Relaxed structures from a DFT study of P on Si's site in Si2CN4 (Aea2)

They can include metastable forms and reference structures, such as a clean host or a free molecule. Learned potentials proposed many of the starting structures, and made any amorphous part.

A periodic cell (C24N96PSi47, atomic moments summing to 0.6 μB), relaxed in r2SCAN:
168
Lattice="0 -13.9259 0 0 0 -14.5487 10.9346 -6.963 -7.2743" pbc="T T T"
N 10.737 -8.096 -21.519
N 10.298 -17.181 -21.094
Si 7.674 -18.077 -19.404
Si 10.435 -16.779 -19.404
Si 8.732 -9.787 -19.401
N 10.806 -15.146 -19.193
C 8.195 -6.97 -19.154
N 8.379 -8.161 -19.115
N 8.005 -5.781 -19.129
N 8.911 -17.121 -18.666
N 7.507 -10.747 -18.653
N 10.244 -10.16 -18.65
Si 8.744 -16.747 -16.991
Si 7.664 -11.108 -16.978
Si 4.941 -9.768 -16.977
Si 10.401 -9.79 -16.978
Si 6 -4.129 -16.98
C 8.204 -13.926 -16.761
N 8.374 -15.12 -16.746
N 8.035 -12.734 -16.717
N 10.775 -8.165 -16.719
N 5.299 -8.141 -16.699
C 5.46 -6.946 -16.736
N 5.616 -5.751 -16.709
N 7.519 -17.702 -16.234
N 10.253 -17.104 -16.229
N 6.153 -10.74 -16.227
N 3.433 -10.149 -16.233
N 8.885 -10.144 -16.229
N 4.786 -3.154 -16.231
Si 7.678 -18.059 -14.556
Si 10.408 -16.735 -14.555
Si 5.976 -11.099 -14.554
Si 3.213 -9.792 -14.568
Si 8.72 -9.775 -14.557
Si 2.19 -4.137 -14.562
Si 4.936 -16.742 -14.549
P 0.496 -11.253 -14.542
N 5.287 -15.115 -14.267
N 10.775 -15.109 -14.296
C 5.455 -13.922 -14.311
C 10.932 -13.914 -14.314
N 5.621 -12.728 -14.294
N 2.8 -8.179 -14.29
N 8.355 -8.148 -14.301
C 2.669 -6.978 -14.336
C 8.202 -6.953 -14.327
N 2.53 -5.781 -14.325
N 8.049 -5.758 -14.293
C 0.022 -13.916 -13.891
N 6.163 -17.703 -13.807
N 8.895 -17.093 -13.803
N 1.98 -10.808 -13.832
N 7.488 -10.723 -13.802
N 4.726 -10.156 -13.806
N 10.235 -10.132 -13.803
N 0.682 -3.757 -13.809
N 3.426 -3.203 -13.802
N 0.236 -12.762 -13.559
Si 8.733 -16.724 -12.13
Si 2.197 -11.153 -12.125
Si 7.657 -11.088 -12.128
Si 4.912 -9.778 -12.135
Si 10.388 -9.755 -12.13
Si 0.526 -4.153 -12.14
Si 6.006 -4.139 -12.13
Si 3.26 -2.835 -12.129
C 10.9 -20.854 -11.893
N 2.858 -15.137 -11.881
N 8.332 -15.104 -11.88
C 2.772 -13.935 -11.88
C 8.185 -13.908 -11.904
N 8.035 -12.713 -11.871
N 5.294 -8.151 -11.896
N 10.735 -8.122 -11.878
C 0.014 -6.985 -11.937
C 5.465 -6.958 -11.909
N 0.157 -5.788 -11.903
N 5.636 -5.765 -11.867
N 2.704 -12.731 -11.813
N 7.521 -17.7 -11.381
N 10.255 -17.057 -11.374
N 0.706 -10.762 -11.357
N 6.14 -10.737 -11.381
N 3.394 -10.128 -11.396
N 8.879 -10.126 -11.375
N 2.042 -3.804 -11.38
N 4.78 -3.177 -11.38
Si 7.681 -18.055 -9.704
Si 4.935 -16.742 -9.704
Si 10.403 -16.666 -9.7
Si 0.538 -11.118 -9.688
Si 5.997 -11.102 -9.704
Si 3.256 -9.785 -9.71
Si 8.718 -9.755 -9.698
Si 2.2 -4.15 -9.7
N 10.669 -15.021 -9.461
C 5.464 -13.921 -9.468
C 10.872 -13.835 -9.465
N 8.27 -8.146 -9.457
C 2.726 -6.968 -9.459
C 8.176 -6.945 -9.466
C 0.001 -0.008 -9.463
N 5.3 -15.115 -9.439
N 0.161 -12.74 -9.417
N 5.629 -12.728 -9.435
N 2.881 -8.162 -9.431
N 2.572 -5.773 -9.424
N 8.068 -5.745 -9.418
N 6.162 -17.702 -8.957
N 8.899 -17.085 -8.956
N 7.518 -10.753 -8.956
N 4.775 -10.136 -8.96
N 3.421 -3.18 -8.955
N 2.052 -10.757 -8.945
N 10.247 -10.052 -8.949
N 0.686 -3.788 -8.95
Si 8.764 -16.759 -7.279
Si 2.208 -11.103 -7.268
Si 7.674 -11.118 -7.28
Si 4.94 -9.779 -7.283
Si 10.398 -9.717 -7.26
Si 0.528 -4.134 -7.271
Si 6.01 -4.141 -7.283
Si 3.268 -2.816 -7.279
N 2.9 -15.115 -7.013
N 8.467 -15.128 -6.955
C 2.739 -13.921 -7.032
C 8.252 -13.939 -7.017
N 8.043 -12.752 -7.018
N 2.577 -12.727 -6.99
N 5.324 -8.156 -7.015
C 5.481 -6.961 -7.046
N 0.154 -5.757 -6.997
N 5.638 -5.766 -7.017
N 7.531 -17.71 -6.533
N 6.153 -10.758 -6.535
N 0.692 -10.734 -6.526
N 3.425 -10.128 -6.526
N 8.884 -10.141 -6.528
N 2.045 -3.775 -6.524
N 4.787 -3.177 -6.534
Si 4.941 -16.735 -4.86
Si 5.992 -11.098 -4.855
Si 3.265 -9.762 -4.851
Si 0.526 -11.08 -4.848
Si 2.195 -4.121 -4.844
N 5.312 -15.109 -4.603
C 5.458 -13.913 -4.619
N 0.125 -12.697 -4.575
N 5.603 -12.717 -4.574
N 2.881 -8.139 -4.585
C 2.716 -6.944 -4.608
N 2.546 -5.751 -4.571
N 6.163 -17.695 -4.107
N 2.048 -10.739 -4.105
N 4.784 -10.115 -4.107
N 0.685 -3.734 -4.099
N 3.427 -3.162 -4.104
Si 2.182 -11.068 -2.423
Si 0.521 -4.071 -2.42
Si 3.273 -2.783 -2.431
N 2.918 -15.073 -2.187
C 2.675 -13.893 -2.175
N 2.426 -12.713 -2.105
N 0.121 -5.682 -2.135
N 2.046 -3.739 -1.681
N 0.734 -10.563 -1.633

A periodic cell (C12N48PSi23, charge -1), relaxed in r2SCAN:
84
Lattice="10.9346 0 0 5.4673 -6.963 -7.2743 5.4673 6.963 -7.2743" pbc="T T T"
C 16.404 0.007 -14.343
C 10.889 -0.276 -13.463
N 11.035 0.618 -12.691
N 13.757 -1.187 -11.901
N 19.286 -1.201 -11.873
C 13.728 0.019 -11.915
C 19.102 -0.009 -11.902
N 13.766 1.227 -11.854
N 18.856 1.171 -11.858
Si 8.772 4.19 -9.761
Si 13.157 -4.154 -9.734
Si 7.657 -4.093 -9.728
Si 10.427 -2.814 -9.742
Si 15.866 -2.727 -9.73
Si 11.482 2.811 -9.728
Si 16.947 2.902 -9.73
Si 14.192 4.146 -9.74
N 10.799 -1.191 -9.475
N 16.042 -1.065 -9.508
C 10.932 0.008 -9.502
C 16.353 0.099 -9.501
N 11.059 1.204 -9.425
N 16.648 1.265 -9.433
N 11.641 -3.783 -8.985
N 17.145 -3.57 -8.95
N 8.918 -3.182 -8.988
N 14.373 -3.183 -8.983
N 13.004 3.137 -8.978
N 7.533 3.266 -8.991
N 10.274 3.814 -8.988
N 15.712 3.835 -8.988
P 5.971 -4.337 -7.373
Si 11.469 -4.136 -7.309
Si 14.239 -2.853 -7.301
Si 8.707 -2.82 -7.316
Si 7.676 2.849 -7.325
Si 13.152 2.794 -7.298
Si 10.42 4.149 -7.307
Si 15.881 4.224 -7.297
N 11.071 -5.759 -7.058
N 8.311 -1.192 -7.069
C 8.191 0.009 -7.124
N 8.073 1.21 -7.127
N 16.2 5.815 -7.092
N 13.886 -1.224 -7.003
C 13.69 -0.034 -7.046
N 13.488 1.155 -7.026
N 10.798 5.773 -7.02
N 7.471 -3.805 -6.589
N 12.994 -3.8 -6.559
N 10.239 -3.166 -6.568
N 15.779 -3.219 -6.594
N 6.162 3.167 -6.574
N 11.628 3.171 -6.556
N 14.365 3.749 -6.553
N 8.905 3.792 -6.557
Si 7.687 -4.186 -4.902
Si 13.145 -4.151 -4.876
Si 4.993 -2.866 -4.914
Si 10.392 -2.792 -4.892
Si 6.009 2.807 -4.903
Si 11.461 2.849 -4.872
Si 14.213 4.145 -4.893
Si 8.724 4.166 -4.885
N 5.355 -1.22 -4.697
N 10.746 -1.152 -4.669
C 5.498 -0.024 -4.691
C 10.894 0.043 -4.654
N 5.635 1.176 -4.631
N 11.033 1.24 -4.586
N 3.465 -3.198 -4.153
N 8.881 -3.146 -4.153
N 6.208 -3.775 -4.111
N 11.638 -3.721 -4.137
N 7.529 3.16 -4.139
N 12.987 3.178 -4.136
N 4.793 3.774 -4.138
N 10.257 3.851 -4.135
N 2.998 -1.119 -2.302
N 8.243 -1.214 -2.216
C 8.165 -0.012 -2.221
C 2.708 0.05 -2.244
N 8.058 1.189 -2.177
N 2.422 1.22 -2.143

A periodic cell (C12N48PSi23, charge +1), relaxed in HSE06:
84
Lattice="10.9346 0 0 5.4673 -6.963 -7.2743 5.4673 6.963 -7.2743" pbc="T T T"
C 10.944 0.083 -14.364
C 16.419 -0.014 -14.304
N 13.507 1.162 -11.954
N 13.845 -1.209 -11.854
C 13.678 -0.026 -11.924
C 19.136 0.007 -11.882
N 18.995 1.198 -11.88
N 19.286 -1.182 -11.835
Si 7.68 -4.165 -9.678
Si 13.132 -4.158 -9.698
Si 10.406 -2.824 -9.692
Si 15.854 -2.792 -9.69
Si 11.469 2.796 -9.684
Si 16.93 2.828 -9.698
Si 8.745 4.14 -9.705
Si 14.184 4.143 -9.706
C 16.41 0.008 -9.46
N 10.775 -1.203 -9.412
N 16.277 -1.187 -9.427
C 10.937 -0.015 -9.446
N 11.099 1.172 -9.428
N 16.544 1.197 -9.439
N 7.514 3.188 -8.954
N 15.709 3.807 -8.953
N 11.617 -3.8 -8.946
N 17.084 -3.768 -8.863
N 8.881 -3.183 -8.944
N 14.349 -3.171 -8.947
N 12.985 3.165 -8.941
N 10.253 3.772 -8.947
Si 11.457 -4.162 -7.272
P 6.009 -4.126 -7.27
Si 8.722 -2.792 -7.284
Si 14.191 -2.814 -7.28
Si 7.668 2.833 -7.276
Si 13.153 2.815 -7.263
Si 10.418 4.134 -7.269
Si 15.859 4.183 -7.282
N 16.204 5.877 -7.098
N 11.112 -5.789 -6.994
N 5.675 -5.681 -7.019
N 8.316 -1.189 -6.99
N 13.939 -1.181 -6.967
C 8.154 0.002 -7.032
C 13.738 0.004 -7.012
N 7.978 1.186 -7.023
N 13.551 1.187 -7.003
N 10.791 5.761 -7.012
N 15.758 -3.237 -6.556
N 7.447 -3.782 -6.547
N 12.974 -3.766 -6.524
N 10.21 -3.212 -6.524
N 11.635 3.164 -6.512
N 6.164 3.26 -6.522
N 8.908 3.759 -6.513
N 14.356 3.815 -6.513
Si 10.393 -2.83 -4.854
Si 5.989 2.829 -4.858
Si 7.66 -4.178 -4.84
Si 13.138 -4.141 -4.849
Si 4.962 -2.822 -4.844
Si 11.467 2.795 -4.839
Si 8.736 4.12 -4.84
Si 14.186 4.155 -4.827
N 5.362 -1.199 -4.671
C 5.485 -0.003 -4.683
N 5.611 1.188 -4.656
N 10.753 -1.2 -4.616
C 10.927 -0.015 -4.619
N 11.101 1.171 -4.569
N 6.155 -3.808 -4.094
N 11.624 -3.78 -4.101
N 3.44 -3.174 -4.116
N 8.877 -3.204 -4.109
N 7.503 3.169 -4.097
N 12.966 3.181 -4.066
N 4.769 3.777 -4.09
N 10.248 3.756 -4.075
N 2.917 -1.188 -2.183
N 8.329 -1.196 -2.186
C 2.725 -0.009 -2.178
C 8.193 -0.005 -2.2
N 8.062 1.187 -2.157
N 2.522 1.174 -2.115

A periodic cell (C12N48PSi23, net moment 1 μB), relaxed in HSE06:
84
Lattice="10.9346 0 0 5.4673 -6.963 -7.2743 5.4673 6.963 -7.2743" pbc="T T T"
C 16.407 -0.011 -14.318
C 10.971 0 -13.918
N 13.762 -1.215 -11.911
N 19.31 -1.186 -11.86
C 13.697 -0.019 -11.901
C 19.121 -0.001 -11.894
N 18.922 1.182 -11.877
N 13.641 1.179 -11.836
Si 13.162 -4.155 -9.706
Si 7.649 -4.116 -9.698
Si 10.425 -2.834 -9.713
Si 15.873 -2.738 -9.713
Si 11.477 2.8 -9.69
Si 16.928 2.894 -9.706
Si 8.76 4.176 -9.724
Si 14.178 4.151 -9.716
N 16.119 -1.079 -9.527
C 10.937 -0.013 -9.465
C 16.343 0.096 -9.494
N 10.789 -1.203 -9.449
N 11.079 1.177 -9.426
N 16.551 1.275 -9.411
N 11.643 -3.797 -8.961
N 8.918 -3.213 -8.966
N 14.372 -3.17 -8.96
N 7.517 3.244 -8.967
N 10.262 3.789 -8.958
N 15.712 3.869 -8.962
N 17.146 -3.577 -8.911
N 12.998 3.146 -8.946
P 5.973 -4.303 -7.277
Si 11.462 -4.152 -7.288
Si 8.689 -2.842 -7.306
Si 14.232 -2.844 -7.283
Si 7.672 2.817 -7.304
Si 13.155 2.792 -7.27
Si 10.414 4.134 -7.278
Si 15.875 4.199 -7.27
C 8.157 -0.025 -7.096
N 8.022 1.167 -7.101
N 11.119 -5.788 -7.035
N 8.287 -1.219 -7.046
N 13.979 -1.202 -6.962
C 13.734 -0.026 -7.015
N 13.496 1.149 -7.014
N 5.274 5.826 -6.983
N 10.758 5.768 -7
N 7.454 -3.847 -6.561
N 12.978 -3.77 -6.533
N 15.762 -3.285 -6.55
N 10.204 -3.213 -6.543
N 6.164 3.196 -6.544
N 11.636 3.17 -6.531
N 8.904 3.748 -6.532
N 14.368 3.771 -6.526
N 5.726 -5.815 -6.32
Si 7.673 -4.199 -4.857
Si 13.137 -4.138 -4.855
Si 4.978 -2.862 -4.867
Si 10.383 -2.807 -4.878
Si 6.004 2.797 -4.872
Si 11.464 2.826 -4.851
Si 8.729 4.127 -4.863
Si 14.207 4.143 -4.853
N 5.366 -1.226 -4.687
N 10.732 -1.165 -4.678
C 5.496 -0.033 -4.681
C 10.903 0.02 -4.647
N 5.628 1.16 -4.633
N 11.067 1.206 -4.57
N 6.181 -3.807 -4.086
N 11.628 -3.729 -4.112
N 3.452 -3.192 -4.121
N 8.875 -3.18 -4.125
N 7.521 3.147 -4.112
N 12.984 3.174 -4.106
N 4.79 3.763 -4.112
N 10.253 3.811 -4.108
N 2.966 -1.135 -2.253
N 8.248 -1.2 -2.213
C 2.685 0.029 -2.201
C 8.182 -0.004 -2.203
N 2.393 1.192 -2.101
N 8.105 1.193 -2.141

A periodic cell (C12N48PSi23, charge -1), relaxed in HSE06:
84
Lattice="10.9346 0 0 5.4673 -6.963 -7.2743 5.4673 6.963 -7.2743" pbc="T T T"
C 16.396 0.038 -14.322
N 19.269 -1.141 -11.888
C 19.136 0.052 -11.926
N 19.001 1.242 -11.914
N 13.957 -1.127 -11.821
C 13.634 0.032 -11.835
N 13.313 1.188 -11.796
Si 7.756 -4.221 -9.757
Si 10.389 -2.767 -9.684
Si 16.896 2.724 -9.687
Si 11.393 2.897 -9.718
Si 14.173 4.154 -9.707
Si 13.154 -4.098 -9.649
Si 15.938 -2.943 -9.598
Si 8.645 4.146 -9.631
N 10.638 -1.112 -9.461
C 16.499 -0.128 -9.456
C 10.866 0.066 -9.484
N 16.57 1.074 -9.461
N 11.083 1.245 -9.461
N 16.446 -1.326 -9.418
N 17.169 -4.014 -8.942
N 11.632 -3.699 -8.925
N 8.886 -3.203 -8.944
N 14.405 -3.204 -8.876
N 7.456 3.124 -8.897
N 12.901 3.277 -8.948
N 15.661 3.679 -8.944
N 10.171 3.799 -8.9
N 6.627 -6.219 -7.504
N 13.309 -1.099 -7.461
P 6.043 -4.59 -7.322
Si 11.47 -4.09 -7.254
Si 8.668 -2.87 -7.274
C 13.404 0.078 -7.257
Si 13.098 2.878 -7.28
Si 15.866 4.081 -7.279
C 5.993 6.697 -7.292
Si 14.145 -2.607 -7.239
Si 7.659 2.776 -7.22
Si 10.356 4.182 -7.241
N 11.161 -5.749 -7.044
N 8.272 -1.242 -6.984
C 8.175 -0.046 -7.005
N 8.093 1.153 -6.976
N 13.487 1.261 -7.031
N 5.366 5.702 -7.034
N 10.705 5.822 -7.005
N 7.461 -3.887 -6.571
N 12.953 -3.672 -6.49
N 10.191 -3.198 -6.513
N 6.132 3.114 -6.489
N 11.595 3.235 -6.502
N 8.857 3.79 -6.468
N 14.339 3.825 -6.529
N 15.553 -2.455 -6.415
Si 7.542 -4.127 -4.855
Si 14.188 4.197 -4.856
Si 13.12 -4.082 -4.837
Si 10.353 -2.847 -4.837
Si 4.821 -2.588 -4.799
Si 5.994 2.843 -4.795
Si 11.466 2.811 -4.839
Si 8.753 4.173 -4.784
N 10.732 -1.21 -4.587
C 10.95 -0.03 -4.635
N 11.174 1.149 -4.636
N 5.682 1.226 -4.495
C 5.436 0.069 -4.297
N 11.57 -3.825 -4.082
N 6.054 -3.68 -4.118
N 8.819 -3.192 -4.113
N 12.977 3.221 -4.114
N 4.764 3.831 -4.089
N 3.343 -3.127 -4.017
N 5.207 -1.081 -4.036
N 7.498 3.259 -4.046
N 10.243 3.711 -4.026
N 2.876 1.15 -2.49
C 2.81 -0.029 -2.267
N 8.493 -1.145 -2.178
C 8.233 0.028 -2.201
N 7.985 1.201 -2.182
N 2.749 -1.204 -2.02

A periodic cell (C12N48PSi23, charge +1), relaxed in DD-RSH-CAM:
84
Lattice="10.9346 0 0 5.4673 -6.963 -7.2743 5.4673 6.963 -7.2743" pbc="T T T"
C 10.947 0.089 -14.374
C 16.416 -0.013 -14.324
N 13.477 1.152 -11.971
N 13.87 -1.196 -11.877
N 19.315 -1.171 -11.861
C 13.676 -0.025 -11.938
C 19.136 0.007 -11.901
N 18.966 1.187 -11.903
Si 7.68 -4.167 -9.665
Si 13.131 -4.157 -9.686
Si 10.405 -2.824 -9.68
Si 15.854 -2.795 -9.677
Si 11.469 2.797 -9.671
Si 16.931 2.828 -9.684
Si 8.746 4.14 -9.692
Si 14.185 4.143 -9.693
N 16.247 -1.178 -9.452
C 10.937 -0.014 -9.468
C 16.408 0.007 -9.479
N 11.127 1.161 -9.455
N 16.571 1.186 -9.465
N 10.746 -1.191 -9.44
N 11.628 -3.776 -8.925
N 8.891 -3.206 -8.924
N 14.36 -3.195 -8.926
N 7.505 3.21 -8.933
N 12.975 3.188 -8.92
N 10.242 3.749 -8.926
N 15.701 3.788 -8.932
N 17.093 -3.752 -8.838
Si 11.458 -4.161 -7.259
P 6.011 -4.127 -7.255
Si 8.723 -2.794 -7.273
Si 14.193 -2.815 -7.269
Si 7.667 2.832 -7.262
Si 10.416 4.135 -7.255
Si 15.861 4.186 -7.268
Si 13.151 2.815 -7.25
C 8.157 0.002 -7.054
N 16.185 5.893 -7.111
N 11.137 -5.798 -7.021
N 5.704 -5.686 -7.037
N 8.346 -1.178 -7.018
N 13.958 -1.173 -6.996
C 13.731 0.001 -7.034
N 7.955 1.175 -7.048
N 13.518 1.173 -7.03
N 10.76 5.773 -7.037
N 7.438 -3.768 -6.529
N 12.968 -3.748 -6.504
N 15.755 -3.255 -6.539
N 10.202 -3.231 -6.504
N 11.644 3.188 -6.489
N 6.171 3.273 -6.503
N 8.915 3.74 -6.493
N 14.367 3.794 -6.493
Si 7.66 -4.18 -4.827
Si 13.139 -4.141 -4.837
Si 4.964 -2.823 -4.832
Si 10.394 -2.829 -4.841
Si 5.988 2.826 -4.845
Si 11.466 2.796 -4.823
Si 8.735 4.122 -4.827
Si 14.187 4.155 -4.814
N 5.332 -1.191 -4.69
C 5.484 -0.005 -4.696
N 5.639 1.176 -4.675
N 10.726 -1.189 -4.639
C 10.927 -0.015 -4.638
N 11.128 1.16 -4.595
N 6.167 -3.785 -4.073
N 11.635 -3.758 -4.08
N 3.451 -3.196 -4.096
N 8.887 -3.226 -4.089
N 7.493 3.191 -4.077
N 10.237 3.737 -4.054
N 4.759 3.754 -4.069
N 12.956 3.202 -4.044
N 2.945 -1.177 -2.208
N 8.358 -1.185 -2.211
C 2.727 -0.009 -2.199
C 8.192 -0.006 -2.22
N 8.032 1.176 -2.184
N 2.498 1.163 -2.142

A periodic cell (C12N48PSi23, net moment 1 μB), relaxed in DD-RSH-CAM:
84
Lattice="10.9346 0 0 5.4673 -6.963 -7.2743 5.4673 6.963 -7.2743" pbc="T T T"
C 16.405 -0.009 -14.343
C 10.964 -0.011 -13.959
N 13.809 -1.201 -11.931
N 19.343 -1.172 -11.889
C 13.699 -0.015 -11.917
C 19.129 0.001 -11.915
N 13.601 1.174 -11.856
N 18.906 1.173 -11.898
Si 7.654 -4.116 -9.689
Si 13.158 -4.148 -9.694
Si 10.421 -2.829 -9.699
Si 15.875 -2.749 -9.702
Si 11.475 2.801 -9.68
Si 16.932 2.875 -9.695
Si 8.752 4.177 -9.708
Si 14.187 4.153 -9.704
N 10.756 -1.189 -9.473
N 16.108 -1.087 -9.546
C 10.936 -0.011 -9.486
C 16.357 0.076 -9.517
N 11.115 1.167 -9.453
N 16.595 1.242 -9.45
N 11.651 -3.767 -8.938
N 17.157 -3.568 -8.897
N 8.924 -3.229 -8.944
N 14.383 -3.189 -8.94
N 12.984 3.182 -8.931
N 7.507 3.255 -8.945
N 10.247 3.766 -8.942
N 15.702 3.82 -8.939
P 5.963 -4.277 -7.267
Si 11.464 -4.154 -7.274
Si 8.694 -2.839 -7.291
Si 14.226 -2.836 -7.272
Si 7.668 2.814 -7.288
Si 13.147 2.797 -7.263
Si 10.409 4.137 -7.269
Si 15.875 4.187 -7.257
N 11.143 -5.798 -7.061
N 8.326 -1.208 -7.059
C 8.163 -0.024 -7.103
N 7.997 1.157 -7.109
N 13.969 -1.187 -7.003
C 13.717 -0.02 -7.047
N 13.469 1.145 -7.046
N 5.254 5.815 -6.991
N 10.731 5.78 -7.035
N 7.437 -3.824 -6.544
N 12.971 -3.751 -6.514
N 15.754 -3.275 -6.526
N 10.198 -3.235 -6.52
N 6.17 3.203 -6.521
N 11.64 3.193 -6.513
N 8.91 3.729 -6.515
N 14.373 3.747 -6.51
N 5.731 -5.843 -6.352
Si 10.381 -2.81 -4.861
Si 6.004 2.802 -4.854
Si 8.733 4.13 -4.853
Si 7.663 -4.195 -4.844
Si 13.134 -4.142 -4.843
Si 4.97 -2.848 -4.846
Si 11.468 2.821 -4.841
Si 14.207 4.147 -4.847
N 5.329 -1.207 -4.678
N 10.714 -1.162 -4.686
C 5.493 -0.025 -4.676
C 10.914 0.012 -4.665
N 5.659 1.157 -4.639
N 11.11 1.187 -4.607
N 6.181 -3.783 -4.07
N 11.634 -3.72 -4.093
N 3.452 -3.206 -4.099
N 8.879 -3.2 -4.106
N 7.511 3.181 -4.091
N 12.975 3.201 -4.088
N 4.777 3.747 -4.09
N 10.242 3.777 -4.088
N 2.977 -1.128 -2.257
N 8.314 -1.183 -2.229
C 2.69 0.028 -2.217
C 8.192 0.002 -2.221
N 8.064 1.188 -2.174
N 2.4 1.185 -2.139

A periodic cell (C12N48PSi23, charge -1), relaxed in DD-RSH-CAM:
84
Lattice="10.9346 0 0 5.4673 -6.963 -7.2743 5.4673 6.963 -7.2743" pbc="T T T"
C 16.383 0.035 -14.34
N 13.946 -1.131 -11.853
N 19.305 -1.137 -11.908
C 13.632 0.023 -11.863
C 19.13 0.044 -11.936
N 18.951 1.22 -11.923
N 13.319 1.175 -11.829
Si 7.757 -4.208 -9.743
Si 10.402 -2.771 -9.673
Si 16.901 2.74 -9.679
Si 11.402 2.888 -9.708
Si 14.171 4.151 -9.699
Si 13.158 -4.108 -9.64
Si 15.928 -2.927 -9.586
Si 8.654 4.137 -9.624
N 10.656 -1.114 -9.476
C 16.483 -0.107 -9.464
C 10.888 0.056 -9.498
N 16.596 1.085 -9.48
N 11.111 1.227 -9.482
N 16.384 -1.294 -9.422
N 17.18 -3.972 -8.927
N 11.642 -3.701 -8.909
N 8.905 -3.211 -8.934
N 14.402 -3.215 -8.861
N 7.449 3.15 -8.876
N 12.898 3.286 -8.932
N 15.653 3.67 -8.933
N 10.171 3.774 -8.885
N 6.588 -6.208 -7.511
N 13.354 -1.092 -7.429
P 6.065 -4.576 -7.324
Si 8.681 -2.869 -7.269
Si 13.1 2.884 -7.269
Si 15.87 4.078 -7.273
C 5.969 6.708 -7.316
Si 11.464 -4.1 -7.243
Si 14.137 -2.623 -7.224
C 13.41 0.08 -7.247
Si 7.657 2.777 -7.209
Si 10.361 4.179 -7.233
N 11.154 -5.76 -7.061
N 5.367 5.702 -7.09
N 8.306 -1.233 -7.012
C 8.169 -0.048 -7.025
N 8.042 1.14 -6.996
N 13.446 1.262 -7.047
N 10.682 5.828 -7.032
N 7.474 -3.883 -6.564
N 12.937 -3.674 -6.474
N 10.192 -3.206 -6.498
N 6.144 3.139 -6.471
N 11.609 3.261 -6.481
N 8.874 3.764 -6.453
N 14.352 3.808 -6.513
N 15.527 -2.502 -6.389
Si 7.553 -4.132 -4.85
Si 13.119 -4.09 -4.825
Si 10.357 -2.835 -4.83
Si 4.822 -2.607 -4.786
Si 5.996 2.844 -4.785
Si 11.468 2.821 -4.826
Si 8.751 4.167 -4.776
Si 14.196 4.192 -4.846
N 10.707 -1.185 -4.614
C 10.939 -0.015 -4.65
N 11.171 1.156 -4.649
N 5.697 1.223 -4.506
C 5.437 0.073 -4.325
N 11.582 -3.789 -4.064
N 6.074 -3.673 -4.099
N 8.831 -3.205 -4.1
N 5.195 -1.069 -4.085
N 12.977 3.232 -4.097
N 4.761 3.813 -4.07
N 3.36 -3.166 -3.998
N 7.495 3.262 -4.03
N 10.239 3.712 -4.011
N 2.824 1.153 -2.466
C 2.806 -0.025 -2.272
N 8.487 -1.146 -2.201
C 8.232 0.022 -2.216
N 7.987 1.189 -2.196
N 2.792 -1.2 -2.058
